Relaxed structures: SrTiO3

In SrTiO3, one Ti atom in 8 was replaced by Ni or Hf. All runs used one cell of 40 atoms, in which the atoms and the lattice relaxed.

Ni substituting for Ti in SrTiO3 (Pm-3m), 1 in 8, relaxed in LDA (VASP):
{"group": "Pm-3m", "cell": {"a": 7.68}, "sites": [["Ni", "1a", 0, 0, 0], ["O", "6e", 0, 0, 0.244], ["O", "6f", 0.2495, 0.5, 0.5], ["O", "12h", 0, 0.2493, 0.5], ["Sr", "8g", 0.2477, 0.2477, 0.2477], ["Ti", "1b", 0.5, 0.5, 0.5], ["Ti", "3c", 0, 0.5, 0.5], ["Ti", "3d", 0, 0, 0.5]]}

Hf substituting for Ti in SrTiO3 (Pm-3m), 1 in 8, relaxed in LDA (VASP):
{"group": "Pm-3m", "cell": {"a": 7.778}, "sites": [["Hf", "1a", 0, 0, 0], ["O", "6e", 0, 0, 0.2577], ["O", "6f", 0.2508, 0.5, 0.5], ["O", "12h", 0, 0.251, 0.5], ["Sr", "8g", 0.253, 0.253, 0.253], ["Ti", "1b", 0.5, 0.5, 0.5], ["Ti", "3c", 0, 0.5, 0.5], ["Ti", "3d", 0, 0, 0.5]]}
